Relaxed structures: BaPb2C2O6F2

Biaxial strain was applied to BaPb2C2O6F2 in the (10-10) plane. Positive strain is tensile. The atoms and the rest of the lattice relaxed, so that the only stress is the imposed one.

BaPb2C2O6F2 (R-3m), relaxed in rev-vdW-DF2 (VASP):
{"group": "R-3m", "cell": {"a": 5.199, "c": 23.232}, "sites": [["Ba", "3a", 0, 0, 0], ["C", "6c", 0, 0, 0.4311], ["F", "6c", 0, 0, 0.3112], ["O", "18h", 0.0449, 0.5224, 0.2346], ["Pb", "6c", 0, 0, 0.2144]]}

BaPb2C2O6F2 (R-3m), -0.75% biaxial strain in the (10-10) plane, relaxed in rev-vdW-DF2 (VASP):
{"group": "C2/m", "cell": {"a": 9.058, "b": 5.16, "c": 8.264, "beta": 111.56}, "sites": [["Ba", "2a", 0, 0, 0], ["C", "4i", 0.0684, 0.5, 0.7061], ["F", "4i", 0.1863, 0.5, 0.0655], ["O", "4i", 0.2112, 0.5, 0.7041], ["O", "8j", 0.0043, 0.282, 0.2975], ["Pb", "4i", 0.214, 0, 0.6419]]}

BaPb2C2O6F2 (R-3m), -1.5% biaxial strain in the (10-10) plane, relaxed in rev-vdW-DF2 (VASP):
{"group": "C2/m", "cell": {"a": 9.117, "b": 5.121, "c": 8.223, "beta": 111.94}, "sites": [["Ba", "2a", 0, 0, 0], ["C", "4i", 0.0679, 0.5, 0.7054], ["F", "4i", 0.1837, 0.5, 0.0646], ["O", "4i", 0.2104, 0.5, 0.7045], ["O", "8j", 0.0043, 0.2804, 0.2989], ["Pb", "4i", 0.2137, 0, 0.6407]]}

BaPb2C2O6F2 (R-3m), -2.25% biaxial strain in the (10-10) plane, relaxed in rev-vdW-DF2 (VASP):
{"group": "C2/m", "cell": {"a": 9.178, "b": 5.082, "c": 8.182, "beta": 112.31}, "sites": [["Ba", "2a", 0, 0, 0], ["C", "4i", 0.0675, 0.5, 0.7048], ["F", "4i", 0.1812, 0.5, 0.0637], ["O", "4i", 0.2095, 0.5, 0.7051], ["O", "8j", 0.0042, 0.2787, 0.3003], ["Pb", "4i", 0.2133, 0, 0.6394]]}

BaPb2C2O6F2 (R-3m), -2.25% biaxial strain in the (10-10) plane, other dimensions held, relaxed in rev-vdW-DF2 (VASP):
{"group": "C2/m", "cell": {"a": 9.005, "b": 5.082, "c": 8.143, "beta": 111.63}, "sites": [["Ba", "2a", 0, 0, 0], ["C", "4i", 0.068, 0.5, 0.705], ["F", "4i", 0.1848, 0.5, 0.0637], ["O", "4i", 0.2118, 0.5, 0.7037], ["O", "8j", 0.0051, 0.2791, 0.2995], ["Pb", "4i", 0.2134, 0, 0.6384]]}
